Relaxed structures from a DFT study of interstitial Fe in BAs (F-43m)

They can include metastable forms and reference structures, such as a clean host or a free molecule. Learned potentials proposed many of the starting structures, and made any amorphous part.

A periodic cell (As27B27Fe, charge +2), relaxed in r2SCAN:
55
Lattice="-7.1767 0 7.1767 0 7.1767 7.1767 -7.1767 7.1767 0" pbc="T T T"
B -2.378 2.387 0.01
B -4.813 4.823 0.014
B -2.377 0.025 2.381
B -4.783 2.415 2.403
B -7.173 4.823 2.382
As -3.588 3.606 3.591
As -5.979 5.999 3.596
As -8.374 8.393 3.595
B -4.809 0.035 4.812
B -7.166 2.391 4.811
B -2.395 2.415 4.787
B -9.535 4.848 4.821
B -4.781 4.8 4.786
B -7.163 7.211 4.777
B -4.827 9.548 4.775
As -5.979 3.612 5.983
As -8.337 6.036 5.994
As -3.592 5.998 5.981
As -10.761 8.395 5.982
As -5.984 8.395 6.002
As -8.374 10.781 5.983
B -7.18 0.018 7.189
B -4.803 2.394 7.171
B -7.178 4.797 7.175
B -2.372 4.826 7.169
B -9.577 7.196 7.175
B -4.769 7.202 7.176
B -7.176 9.604 7.18
As -10.769 10.787 8.305
As -8.375 3.612 8.373
As -10.759 5.998 8.376
As -5.987 6.013 8.362
As -13.163 8.387 8.368
As -8.364 8.384 8.366
As -3.592 8.392 8.382
As -5.984 10.781 8.383
As -8.373 13.178 8.372
B -7.193 2.389 9.545
B -4.803 4.834 9.537
B -11.983 7.181 9.545
B -9.544 9.572 9.54
B -9.572 4.799 9.577
B -7.176 7.196 9.584
As -8.374 5.999 10.763
As -10.768 8.31 10.771
As -5.982 8.394 10.765
As -13.241 10.789 10.767
Fe -10.796 10.756 10.786
As -8.308 10.779 10.783
As -10.774 13.25 10.784
B -7.189 4.829 11.983
B -9.547 7.184 11.982
As -8.366 8.383 13.168
As -10.727 10.83 13.244
As -13.168 13.186 13.169

A periodic cell (As27B27Fe, charge +2, atomic moments summing to 2 μB), relaxed in r2SCAN:
55
Lattice="-7.1767 0 7.1767 0 7.1767 7.1767 -7.1767 7.1767 0" pbc="T T T"
B -2.379 2.378 0
B -2.373 0.011 2.367
B -4.783 2.393 2.392
B -0.014 2.371 2.367
B -7.163 4.803 2.367
B -2.394 4.78 2.392
B -4.802 7.162 2.367
As -3.588 3.586 3.59
As -5.981 5.979 3.596
As -8.372 8.371 3.596
B -4.8 0.009 4.794
B -7.167 2.375 4.795
B -2.394 2.393 4.779
B -9.516 4.833 4.778
B -4.782 4.78 4.779
B -0.01 4.797 4.794
B -7.177 7.175 4.772
B -2.377 7.164 4.794
B -4.837 9.516 4.779
As -5.98 3.589 5.979
As -8.353 5.996 6.035
As -3.59 5.977 5.979
As -10.763 8.372 5.979
As -6 8.354 6.035
As -8.373 10.761 5.979
B -4.802 2.373 7.154
B -7.164 4.771 7.184
B -2.374 4.8 7.154
B -9.58 7.185 7.182
B -4.773 7.165 7.182
B -7.189 9.579 7.184
B -4.798 11.971 7.177
As -10.765 10.763 8.272
As -8.373 3.589 8.38
As -10.763 5.977 8.381
As -5.973 5.975 8.398
As -13.16 8.368 8.365
As -8.38 8.375 8.398
As -3.59 8.373 8.381
As -5.981 10.76 8.38
As -8.369 13.159 8.364
B -9.587 9.589 9.541
B -11.942 11.938 9.541
B -7.177 7.175 9.576
As -8.374 5.976 10.769
As -10.79 8.284 10.784
As -5.979 8.373 10.769
As -13.243 10.739 10.783
Fe -10.766 10.765 10.812
As -8.287 10.787 10.782
As -10.739 13.243 10.785
As -8.37 8.367 13.159
As -10.765 10.763 13.241
As -13.16 13.159 13.16
B -7.176 7.175 14.35

A periodic cell (As27B27Fe, charge +2, atomic moments summing to 3.5 μB), relaxed in r2SCAN:
55
Lattice="-7.1767 0 7.1767 0 7.1767 7.1767 -7.1767 7.1767 0" pbc="T T T"
B -2.374 2.374 0.013
B -4.803 4.799 0.014
B -7.177 7.175 0.008
B -2.376 0.012 2.375
B -4.782 2.392 2.396
B -0.015 2.374 2.375
B -7.161 4.799 2.374
B -2.394 4.78 2.395
B -4.8 7.161 2.375
As -3.588 3.586 3.586
As -5.977 5.975 3.59
As -8.376 8.374 3.591
B -4.802 0.013 4.809
B -7.162 2.373 4.809
B -2.396 2.394 4.782
B -9.533 4.813 4.795
B -4.78 4.778 4.782
B -0.014 4.8 4.809
B -7.177 7.175 4.768
B -2.374 7.161 4.809
B -4.82 9.536 4.795
As -5.976 3.59 5.978
As -8.354 5.998 6.007
As -3.591 5.973 5.978
As -10.762 8.377 5.979
As -5.999 8.351 6.007
As -8.377 10.76 5.978
B -4.802 2.374 7.163
B -7.171 4.77 7.18
B -2.375 4.8 7.163
B -9.581 7.18 7.181
B -4.772 7.169 7.18
B -7.182 9.58 7.18
As -10.765 10.763 8.272
As -8.374 3.591 8.374
As -10.762 5.975 8.374
As -5.991 5.992 8.373
As -13.16 8.369 8.369
As -8.362 8.358 8.373
As -3.591 8.375 8.374
As -5.979 10.758 8.374
As -8.37 13.157 8.369
B -4.784 4.778 9.544
B -9.569 9.572 9.544
B -7.177 7.175 9.584
As -8.376 5.975 10.765
As -10.77 8.274 10.774
As -5.978 8.375 10.765
As -13.254 10.758 10.773
Fe -10.765 10.764 10.791
As -8.276 10.769 10.773
As -10.759 13.253 10.774
As -8.368 8.366 13.162
As -10.765 10.763 13.25
As -13.161 13.16 13.162

A periodic cell (As27B27Fe, charge +4), relaxed in r2SCAN:
55
Lattice="-7.1767 0 7.1767 0 7.1767 7.1767 -7.1767 7.1767 0" pbc="T T T"
B -0.018 2.36 2.345
B -4.821 7.154 2.347
B -2.404 4.771 2.37
As -3.599 3.576 3.588
As -5.993 5.964 3.594
As -8.383 8.363 3.594
B -7.188 7.163 4.747
B -2.408 2.386 4.765
B -9.529 4.819 4.771
B -4.79 4.765 4.765
B -0.026 4.8 4.798
B -2.377 7.148 4.801
B -4.846 9.509 4.762
As -5.989 3.581 5.98
As -8.365 5.991 6.016
As -3.604 5.961 5.981
As -6.007 8.34 6.011
As -10.77 8.366 5.981
As -8.386 10.747 5.98
B -4.82 2.356 7.152
B -7.181 4.762 7.159
B -2.38 4.793 7.152
B -9.59 7.175 7.163
B -4.784 7.155 7.161
B -0.011 7.163 7.171
B -2.381 9.534 7.157
B -7.192 9.568 7.157
B -4.818 11.97 7.157
As -10.777 10.752 8.279
As -8.386 3.586 8.367
As -10.769 5.964 8.368
As -6 5.976 8.369
As -13.175 8.353 8.359
As -8.371 8.356 8.369
As -3.606 8.365 8.368
As -5.988 10.743 8.367
As -8.378 13.15 8.359
B -4.8 4.777 9.514
B -2.381 7.171 9.523
B -9.584 9.542 9.513
B -4.793 9.558 9.546
B -7.183 11.965 9.521
B -7.187 7.165 9.568
As -8.386 5.966 10.763
As -10.775 8.272 10.774
As -5.988 8.363 10.763
As -13.253 10.748 10.783
Fe -10.778 10.749 10.777
As -8.301 10.764 10.79
As -10.77 13.228 10.78
B -4.821 7.179 11.976
B -7.173 9.528 11.974
As -8.371 8.345 13.162
As -10.772 10.756 13.23
As -13.18 13.16 13.162

A periodic cell (As27B27Fe, charge +4, atomic moments summing to 3.6 μB), relaxed in r2SCAN:
55
Lattice="-7.1767 0 7.1767 0 7.1767 7.1767 -7.1767 7.1767 0" pbc="T T T"
B -2.371 2.37 0.005
B -4.806 4.802 0.005
B -2.364 0.014 2.368
B -0.016 2.377 2.361
B -4.812 7.159 2.368
As -3.588 3.587 3.603
As -5.98 5.972 3.603
As -8.374 8.378 3.603
B -4.806 0.016 4.798
B -7.164 2.371 4.797
B -2.393 2.395 4.771
B -9.526 4.806 4.786
B -4.783 4.778 4.771
B -0.012 4.802 4.797
B -7.177 7.175 4.759
B -2.37 7.157 4.798
B -4.827 9.543 4.786
As -5.981 3.592 5.988
As -8.356 6.004 6.018
As -3.589 5.972 5.992
As -5.997 8.346 6.018
As -10.764 8.378 5.991
As -8.372 10.758 5.988
B -4.811 2.377 7.148
B -2.366 4.796 7.148
B -7.172 4.771 7.172
B -9.587 7.181 7.172
B -4.766 7.169 7.172
B -7.181 9.579 7.171
As -10.765 10.763 8.275
As -8.379 3.591 8.383
As -10.763 5.978 8.388
As -5.993 5.996 8.38
As -13.163 8.369 8.378
As -8.361 8.354 8.379
As -3.59 8.371 8.388
As -5.975 10.758 8.383
As -8.367 13.157 8.378
B -4.789 4.776 9.53
B -9.565 9.573 9.53
B -7.16 11.972 9.538
B -9.572 4.781 9.56
B -7.177 7.175 9.574
B -4.781 9.568 9.561
As -8.375 5.973 10.776
As -10.776 8.268 10.788
As -5.978 8.377 10.776
As -13.264 10.758 10.777
Fe -10.765 10.763 10.794
As -8.266 10.768 10.776
As -10.754 13.258 10.788
As -8.367 8.364 13.174
As -13.163 13.162 13.174
As -10.765 10.763 13.266
B -7.176 7.175 14.349

A periodic cell (As27B27Fe, atomic moments summing to 2 μB), relaxed in r2SCAN:
55
Lattice="-7.1767 0 7.1767 0 7.1767 7.1767 -7.1767 7.1767 0" pbc="T T T"
B -2.38 2.379 0.017
B -4.797 4.794 0.018
B -7.176 7.175 0.005
B -2.377 0.01 2.386
B -4.783 2.392 2.4
B -7.168 4.796 2.387
B -2.393 4.781 2.4
B -4.799 7.165 2.388
B -7.183 9.555 2.388
As -3.588 3.586 3.591
As -5.984 5.981 3.587
As -8.369 8.369 3.587
B -4.794 0.01 4.801
B -7.167 2.381 4.801
B -9.549 4.804 4.814
B -4.785 4.782 4.79
B -0.009 4.792 4.801
B -7.178 7.174 4.789
B -2.382 7.163 4.801
B -4.803 9.544 4.819
B -9.568 9.567 4.79
As -5.982 3.586 5.982
As -8.369 5.982 5.986
As -3.588 5.98 5.981
As -10.765 8.37 5.982
As -5.987 8.365 5.987
As -8.371 10.763 5.982
B -4.795 2.38 7.17
B -7.178 4.78 7.184
B -2.381 4.793 7.169
B -9.571 7.174 7.184
B -4.783 7.174 7.184
B -7.177 9.569 7.185
As -10.764 10.763 8.298
As -8.37 3.584 8.374
As -10.767 5.98 8.373
As -5.981 5.978 8.371
As -13.157 8.37 8.369
As -8.373 8.371 8.371
As -3.586 8.37 8.372
As -5.983 10.765 8.373
As -8.372 13.156 8.368
B -4.796 4.799 9.556
B -7.177 7.175 9.575
B -9.558 9.551 9.556
Fe -10.761 10.769 10.741
As -8.371 5.979 10.766
As -10.767 8.3 10.76
As -5.982 8.37 10.766
As -13.223 10.763 10.76
As -8.304 10.765 10.758
As -10.762 13.23 10.758
As -8.373 8.371 13.156
As -10.767 10.761 13.231
As -13.156 13.155 13.156

A periodic cell (As27B27Fe, charge -2), relaxed in r2SCAN:
55
Lattice="-7.1767 0 7.1767 0 7.1767 7.1767 -7.1767 7.1767 0" pbc="T T T"
B -2.394 2.394 0.007
B -4.78 4.776 0.005
B -7.176 7.173 0.006
B -4.786 2.388 2.399
B -2.389 4.784 2.399
B -9.565 7.178 2.399
B -4.789 7.167 2.398
B -7.174 9.566 2.399
As -3.588 3.586 3.59
As -5.991 5.981 3.592
As -8.365 8.367 3.591
B -7.181 2.393 4.792
B -4.787 4.785 4.794
B -11.96 7.174 4.792
B -7.176 7.176 4.799
B -2.391 7.171 4.793
B -4.799 9.524 4.848
B -9.567 9.564 4.794
B -7.169 11.953 4.791
B -9.539 4.819 4.855
As -5.986 3.588 5.988
As -8.377 5.976 5.97
As -3.589 5.981 5.988
As -10.764 8.366 5.986
As -5.975 8.38 5.966
As -8.368 10.761 5.986
B -7.181 4.796 7.182
B -9.556 7.174 7.182
B -4.798 7.181 7.178
B -11.962 9.565 7.182
B -7.174 9.557 7.184
B -9.568 11.957 7.182
As -10.767 10.764 8.342
As -8.364 3.589 8.364
As -10.761 5.982 8.363
As -5.977 5.975 8.365
As -13.153 8.372 8.374
As -8.38 8.38 8.371
As -3.591 8.366 8.364
As -5.987 10.761 8.366
As -8.377 13.152 8.373
B -4.817 4.826 9.546
B -7.177 7.176 9.556
B -9.548 9.524 9.562
B -7.182 11.956 9.577
As -13.177 10.767 10.748
Fe -10.771 10.788 10.739
As -8.365 5.981 10.767
As -10.764 8.337 10.756
As -5.986 8.367 10.768
As -8.354 10.76 10.756
As -10.769 13.188 10.752
As -8.379 8.376 13.155
As -10.761 10.762 13.183
As -13.15 13.148 13.154

A periodic cell (As27B27Fe, charge -1, atomic moments summing to 1.3 μB), relaxed in r2SCAN:
55
Lattice="-7.1767 0 7.1767 0 7.1767 7.1767 -7.1767 7.1767 0" pbc="T T T"
B -2.392 2.39 0.009
B -4.785 4.783 0.009
B -7.176 7.175 0.008
B -2.388 0.004 2.389
B -4.785 2.389 2.398
B -0.008 2.385 2.389
B -7.168 4.789 2.389
B -2.391 4.784 2.398
B -4.788 7.169 2.389
As -3.588 3.586 3.588
As -5.982 5.983 3.586
As -8.371 8.367 3.586
B -7.17 2.383 4.803
B -9.544 4.803 4.838
B -4.785 4.783 4.792
B -11.967 7.182 4.801
B -7.176 7.175 4.791
B -2.386 7.168 4.801
B -4.809 9.546 4.837
B -9.568 9.567 4.792
B -7.184 11.966 4.803
As -5.979 3.587 5.986
As -8.374 5.979 5.973
As -3.588 5.976 5.986
As -10.765 8.373 5.985
As -5.979 8.371 5.974
As -8.374 10.763 5.986
B -7.179 4.788 7.178
B -9.565 7.174 7.18
B -4.789 7.175 7.18
B -11.964 9.564 7.179
B -7.174 9.562 7.178
B -9.566 11.962 7.179
As -10.765 10.763 8.329
As -8.371 3.59 8.364
As -10.762 5.981 8.364
As -5.979 5.976 8.368
As -13.155 8.373 8.371
As -8.374 8.374 8.368
As -3.591 8.369 8.365
As -5.982 10.76 8.364
As -8.374 13.154 8.371
B -4.812 4.814 9.569
B -7.177 7.175 9.563
B -9.542 9.536 9.569
Fe -10.764 10.765 10.718
As -8.37 5.982 10.766
As -10.762 8.316 10.761
As -5.983 8.367 10.766
As -13.216 10.764 10.765
As -8.313 10.762 10.764
As -10.768 13.21 10.76
As -8.377 8.374 13.159
As -10.765 10.763 13.194
As -13.153 13.152 13.159

A periodic cell (As27B27Fe, charge +1, atomic moments summing to 2.8 μB), relaxed in r2SCAN:
55
Lattice="-7.1767 0 7.1767 0 7.1767 7.1767 -7.1767 7.1767 0" pbc="T T T"
B -2.374 0.036 2.381
B -4.783 2.415 2.397
B -0.015 2.395 2.381
B -7.163 4.823 2.381
B -4.803 7.182 2.381
As -3.589 3.609 3.589
As -5.983 6.002 3.592
As -8.371 8.393 3.592
B -4.799 0.035 4.801
B -7.165 2.4 4.802
B -2.395 2.415 4.788
B -4.783 4.803 4.788
B -9.524 4.851 4.797
B -7.177 7.198 4.784
B -4.83 9.544 4.796
As -5.981 3.61 5.981
As -8.359 6.016 6.018
As -3.589 6.001 5.981
As -10.765 8.394 5.981
As -5.995 8.38 6.018
As -8.373 10.784 5.981
B -7.177 0.021 7.182
B -9.556 2.402 7.184
B -4.801 2.398 7.165
B -11.974 4.817 7.184
B -7.169 4.798 7.19
B -2.377 4.82 7.165
B -9.577 7.206 7.19
B -4.777 7.189 7.19
B -7.185 9.598 7.19
As -10.765 10.785 8.277
As -8.374 3.609 8.374
As -10.766 5.999 8.374
As -5.977 6 8.385
As -13.16 8.392 8.368
As -8.377 8.395 8.384
As -3.588 8.396 8.373
As -5.98 10.786 8.374
As -8.371 13.18 8.368
B -9.571 4.803 9.573
B -4.78 4.799 9.555
B -7.177 7.198 9.579
B -9.575 9.595 9.556
As -8.373 5.999 10.765
As -10.783 8.306 10.774
As -5.981 8.396 10.765
As -13.243 10.77 10.774
Fe -10.767 10.787 10.778
As -8.289 10.802 10.774
As -10.748 13.266 10.774
B -7.19 4.819 11.979
B -9.555 7.183 11.978
As -8.371 8.39 13.155
As -10.765 10.786 13.223
As -13.16 13.181 13.155

A periodic cell (As27B27Fe, charge +3, atomic moments summing to 1.1 μB), relaxed in r2SCAN:
55
Lattice="-7.1767 0 7.1767 0 7.1767 7.1767 -7.1767 7.1767 0" pbc="T T T"
B -2.377 0.038 2.366
B -4.784 2.416 2.389
B -7.164 4.826 2.367
As -3.59 3.607 3.594
As -5.976 5.994 3.598
As -8.378 8.398 3.598
B -4.808 0.043 4.808
B -7.165 2.393 4.807
B -2.397 2.418 4.781
B -4.781 4.798 4.781
B -9.526 4.864 4.77
B -7.176 7.198 4.753
B -2.371 7.175 4.805
B -4.829 9.534 4.759
As -5.976 3.608 5.989
As -8.349 6.025 6.021
As -3.589 5.993 5.986
As -10.765 8.401 5.989
As -6 8.378 6.015
As -8.38 10.783 5.988
B -7.179 0.021 7.184
B -9.551 2.394 7.176
B -4.802 2.396 7.168
B -11.981 4.825 7.176
B -7.171 4.792 7.173
B -2.376 4.822 7.166
B -9.582 7.204 7.173
B -4.773 7.192 7.169
B -7.182 9.604 7.171
As -10.767 10.787 8.295
As -8.372 3.613 8.383
As -10.761 5.995 8.382
As -5.985 6.011 8.383
As -13.159 8.387 8.375
As -8.369 8.386 8.383
As -3.595 8.397 8.38
As -5.981 10.779 8.382
As -8.373 13.18 8.375
B -7.189 2.391 9.545
B -4.782 4.809 9.545
B -11.976 7.179 9.543
B -9.573 9.591 9.544
B -9.572 4.798 9.566
B -7.178 7.198 9.579
As -8.374 5.993 10.769
As -10.765 8.287 10.778
As -5.982 8.398 10.771
As -13.252 10.792 10.774
Fe -10.766 10.783 10.843
As -8.279 10.789 10.781
As -10.763 13.287 10.783
B -7.192 4.825 11.985
As -8.367 8.383 13.169
As -13.167 13.187 13.17
As -10.758 10.794 13.256

A periodic cell (As27B27Fe, charge +3, atomic moments summing to 4.3 μB), relaxed in r2SCAN:
55
Lattice="-7.1767 0 7.1767 0 7.1767 7.1767 -7.1767 7.1767 0" pbc="T T T"
B -2.371 2.391 0.019
B -2.367 0.035 2.381
B -4.782 2.414 2.393
B -7.162 4.815 2.373
B -4.811 7.183 2.381
As -3.589 3.609 3.593
As -5.981 5.993 3.596
As -8.374 8.402 3.596
B -4.809 0.042 4.811
B -7.164 2.393 4.809
B -2.395 2.419 4.779
B -9.537 4.82 4.804
B -4.783 4.8 4.779
B -7.177 7.198 4.766
B -2.368 7.176 4.811
B -4.817 9.574 4.804
As -5.982 3.617 5.981
As -8.361 6.025 6.001
As -3.589 5.991 5.986
As -10.765 8.404 5.987
As -5.993 8.37 6.001
As -8.372 10.779 5.981
B -7.177 0.021 7.185
B -4.813 2.402 7.159
B -11.984 4.828 7.195
B -7.177 4.795 7.177
B -2.365 4.816 7.159
B -9.587 7.202 7.178
B -4.767 7.193 7.178
B -7.178 9.6 7.177
As -10.765 10.786 8.274
As -8.38 3.614 8.377
As -10.764 6.003 8.383
As -5.998 6.023 8.363
As -13.163 8.393 8.378
As -8.356 8.372 8.363
As -3.591 8.393 8.384
As -5.975 10.781 8.377
As -8.368 13.179 8.378
B -7.192 2.403 9.55
B -4.801 4.813 9.54
B -9.553 9.582 9.54
B -9.572 4.805 9.57
B -7.177 7.198 9.581
As -8.374 5.996 10.769
As -10.764 8.291 10.779
As -5.981 8.399 10.769
As -13.262 10.792 10.768
Fe -10.765 10.785 10.776
As -8.269 10.78 10.768
As -10.767 13.28 10.779
B -7.189 4.825 11.986
As -8.368 8.387 13.172
As -13.164 13.185 13.172
As -10.765 10.786 13.267

A periodic cell (As27B27Fe, charge +3, atomic moments summing to 2.8 μB), relaxed in r2SCAN:
55
Lattice="-7.1767 0 7.1767 0 7.1767 7.1767 -7.1767 7.1767 0" pbc="T T T"
B -2.376 0.034 2.367
B -4.783 2.416 2.392
B -7.161 4.824 2.366
As -3.589 3.609 3.593
As -5.977 5.998 3.599
As -8.377 8.397 3.599
B -4.804 0.032 4.803
B -7.165 2.395 4.803
B -2.397 2.417 4.778
B -9.529 4.84 4.781
B -4.781 4.801 4.779
B -7.177 7.198 4.76
B -4.826 9.556 4.781
As -5.977 3.612 5.983
As -8.352 6.023 6.024
As -3.592 5.996 5.983
As -10.762 8.399 5.983
As -6.002 8.372 6.024
As -8.377 10.783 5.983
B -7.177 0.021 7.182
B -9.552 2.397 7.183
B -4.803 2.395 7.156
B -11.979 4.821 7.183
B -7.168 4.79 7.176
B -2.374 4.823 7.156
B -9.584 7.205 7.175
B -4.77 7.19 7.175
B -7.186 9.605 7.176
As -10.766 10.786 8.272
As -8.374 3.615 8.383
As -10.761 5.998 8.383
As -5.988 6.013 8.389
As -13.16 8.392 8.372
As -8.367 8.383 8.389
As -3.593 8.397 8.383
As -5.98 10.78 8.383
As -8.371 13.18 8.373
B -7.193 2.395 9.543
B -4.775 4.788 9.535
B -11.978 7.184 9.543
B -9.58 9.607 9.535
B -9.571 4.803 9.568
B -7.177 7.198 9.581
As -8.377 5.997 10.773
As -10.779 8.294 10.785
As -5.977 8.398 10.773
As -13.257 10.774 10.782
Fe -10.765 10.784 10.813
As -8.275 10.798 10.783
As -10.753 13.276 10.785
B -7.189 4.824 11.98
B -9.551 7.186 11.98
As -8.368 8.388 13.17
As -13.163 13.184 13.17
As -10.765 10.786 13.264

A periodic cell (As64B64Fe, atomic moments summing to 2 μB), relaxed in r2SCAN:
129
Lattice="-9.5689 0 9.5689 0 9.5689 9.5689 -9.5689 9.5689 0" pbc="T T T"
B -4.771 4.772 0.02
B -7.188 7.189 0.019
B -2.392 -0.002 2.392
B -4.782 2.393 2.391
B -7.175 4.786 2.394
B -2.392 4.784 2.392
B -9.568 7.178 2.391
B -4.785 7.175 2.394
As -3.586 3.587 3.587
As -5.98 5.98 3.591
As -8.374 8.375 3.586
As -10.765 10.765 3.586
B -4.77 0.021 4.769
B -7.175 2.394 4.785
B -2.391 2.393 4.784
B -9.567 4.785 4.785
B -4.782 4.783 4.783
B -0.02 4.77 4.77
B -11.941 7.19 4.771
B -7.178 7.179 4.783
B -2.394 7.175 4.786
B -9.569 9.57 4.784
B -4.784 9.568 4.785
B -7.189 11.942 4.771
As -5.98 3.59 5.981
As -8.371 5.981 5.98
As -3.59 5.98 5.982
As -10.759 8.38 5.979
As -5.981 8.372 5.981
As -13.151 10.77 5.979
As -8.379 10.76 5.979
As -10.77 13.152 5.98
B -7.189 0.021 7.189
B -9.569 2.393 7.178
B -4.784 2.394 7.175
B -11.941 4.771 7.19
B -7.178 4.785 7.177
B -2.393 4.785 7.176
B -14.333 7.197 7.195
B -9.568 7.177 7.176
B -4.784 7.179 7.178
B -0.019 7.191 7.189
B -11.959 9.572 7.175
B -7.176 9.569 7.176
B -2.393 9.57 7.178
B -4.771 11.944 7.191
B -9.571 11.959 7.176
B -7.197 14.332 7.197
As -8.373 3.588 8.374
As -10.758 5.98 8.378
As -5.98 5.98 8.372
As -13.151 8.377 8.378
As -8.374 8.374 8.373
As -3.587 8.374 8.375
As -15.549 10.771 8.378
As -10.765 10.765 8.372
As -5.98 10.76 8.378
As -13.156 13.155 8.373
As -8.378 13.152 8.378
As -10.769 15.55 8.377
B -11.962 2.394 9.566
B -7.176 2.393 9.569
B -9.57 4.784 9.568
B -4.784 4.785 9.568
B -11.958 7.176 9.571
B -7.176 7.177 9.567
B -2.391 7.177 9.568
B -19.134 9.567 9.566
B -14.354 9.571 9.57
B -9.569 9.57 9.571
B -4.784 9.571 9.569
B -11.961 11.961 9.571
B -7.176 11.96 9.571
B -9.57 14.354 9.57
As -10.765 3.586 10.764
As -13.15 5.98 10.77
As -8.379 5.978 10.758
As -15.548 8.378 10.77
As -10.765 8.372 10.767
As -5.979 8.379 10.757
As -17.942 10.765 10.764
As -13.159 10.764 10.765
As -8.371 10.765 10.766
As -3.584 10.765 10.764
As -15.55 13.152 10.76
As -10.765 13.16 10.765
As -5.98 13.151 10.771
As -8.378 15.549 10.77
As -13.151 15.552 10.759
As -10.764 17.943 10.764
B -7.191 4.771 11.941
B -4.771 7.192 11.941
B -9.567 2.393 11.961
B -9.57 7.175 11.959
B -16.745 9.57 11.96
B -11.96 9.571 11.961
B -7.175 9.571 11.96
B -14.354 11.961 11.96
B -9.57 11.961 11.961
B -11.96 14.356 11.959
As -15.549 15.549 13.072
As -10.77 5.98 13.151
As -13.155 8.373 13.156
As -8.378 8.378 13.153
As -15.549 10.76 13.151
As -10.765 10.766 13.16
As -5.979 10.772 13.15
As -17.942 13.156 13.157
As -13.153 13.154 13.153
As -8.373 13.156 13.155
As -10.758 15.55 13.151
As -13.156 17.941 13.157
B -7.196 7.196 14.333
B -14.334 14.334 14.333
B -9.57 9.572 14.355
B -11.96 11.961 14.355
As -10.771 8.379 15.55
As -8.379 10.772 15.549
As -15.55 13.077 15.55
As -18.023 15.547 15.549
As -13.075 15.55 15.549
Fe -15.549 15.557 15.54
As -15.547 18.026 15.548
As -13.152 10.761 15.551
As -10.759 13.152 15.55
As -10.764 10.764 17.944
As -13.158 13.159 17.942
As -17.938 17.94 17.939
As -15.548 15.548 18.02

A periodic cell (As64B64Fe, charge +1, atomic moments summing to 2.8 μB), relaxed in r2SCAN:
129
Lattice="-9.5689 0 9.5689 0 9.5689 9.5689 -9.5689 9.5689 0" pbc="T T T"
B -4.771 4.77 0.014
B -7.193 7.192 0.016
B -2.387 0.007 2.384
B -4.781 2.395 2.385
B -7.177 4.786 2.393
B -2.394 4.781 2.388
B -9.568 7.181 2.385
B -4.788 7.174 2.393
B -7.181 9.569 2.388
As -3.588 3.588 3.584
As -5.981 5.979 3.591
As -8.372 8.373 3.584
As -10.762 10.768 3.582
B -4.76 0.033 4.756
B -7.175 2.395 4.782
B -2.39 2.394 4.777
B -9.565 4.787 4.782
B -4.783 4.783 4.782
B -0.019 4.769 4.766
B -11.928 7.201 4.757
B -7.179 7.178 4.78
B -2.396 7.175 4.784
B -9.566 9.572 4.776
B -4.787 9.563 4.784
B -7.192 11.942 4.766
As -5.98 3.591 5.977
As -8.368 5.981 5.979
As -3.591 5.979 5.979
As -10.753 8.384 5.976
As -5.982 8.367 5.979
As -13.147 10.776 5.977
As -8.38 10.755 5.979
As -10.773 13.15 5.979
B -7.192 0.028 7.19
B -9.569 2.392 7.177
B -4.784 2.395 7.171
B -11.933 4.77 7.189
B -7.176 4.784 7.175
B -2.395 4.784 7.173
B -14.321 7.211 7.164
B -9.565 7.177 7.171
B -4.783 7.176 7.175
B -0.019 7.191 7.189
B -11.964 9.566 7.17
B -7.177 9.565 7.173
B -2.392 9.571 7.179
B -4.77 11.944 7.189
B -9.578 11.951 7.172
B -7.234 14.3 7.228
As -8.372 3.588 8.368
As -10.752 5.981 8.376
As -5.98 5.98 8.367
As -13.153 8.376 8.389
As -8.373 8.371 8.371
As -3.588 8.373 8.368
As -15.548 10.776 8.376
As -10.772 10.759 8.373
As -5.982 10.755 8.375
As -8.405 13.124 8.407
As -13.158 13.156 8.371
As -10.775 15.548 8.377
B -9.566 0.001 9.564
B -11.961 2.397 9.563
B -7.181 2.391 9.566
B -9.568 4.781 9.564
B -4.784 4.786 9.564
B -11.957 7.17 9.57
B -7.173 7.176 9.563
B -2.389 7.183 9.565
B -14.359 9.573 9.571
B -9.571 9.565 9.566
B -4.778 9.573 9.563
B -7.173 11.947 9.578
B -11.964 11.96 9.567
B -9.582 14.357 9.577
As -8.379 5.98 10.749
As -5.978 8.382 10.749
As -10.764 3.588 10.76
As -13.154 5.982 10.77
As -15.548 8.377 10.77
As -10.764 8.37 10.765
As -17.945 10.766 10.763
As -13.16 10.764 10.765
As -8.377 10.755 10.77
As -3.584 10.769 10.758
As -15.549 13.149 10.75
As -10.773 13.153 10.77
As -5.984 13.153 10.77
As -8.38 15.546 10.77
As -13.148 15.551 10.751
As -10.762 17.946 10.76
B -7.193 4.768 11.929
B -4.76 7.202 11.927
B -9.568 2.396 11.958
B -9.571 7.169 11.956
B -11.963 9.566 11.958
B -7.171 9.564 11.961
B -14.36 11.958 11.957
B -9.57 11.96 11.961
B -11.964 14.36 11.96
As -15.542 15.553 13.044
As -10.775 5.981 13.149
As -15.548 10.755 13.15
As -5.98 10.777 13.144
As -10.753 15.55 13.145
As -13.148 17.949 13.146
As -13.158 8.371 13.154
As -8.389 8.377 13.152
As -10.767 10.763 13.154
As -13.151 13.141 13.151
As -17.939 13.158 13.152
As -8.374 13.156 13.154
B -7.167 7.206 14.321
B -14.319 14.364 14.313
B -9.574 9.572 14.357
B -11.958 11.956 14.358
As -10.774 8.377 15.547
As -13.154 10.756 15.546
As -8.379 10.775 15.546
As -10.754 13.151 15.545
As -13.049 15.556 15.539
As -15.54 18.049 15.542
As -15.57 13.076 15.565
As -18.024 15.526 15.57
Fe -15.563 15.535 15.557
As -10.765 10.766 17.942
As -13.155 13.16 17.935
As -17.94 17.944 17.937
As -15.574 15.528 18.018
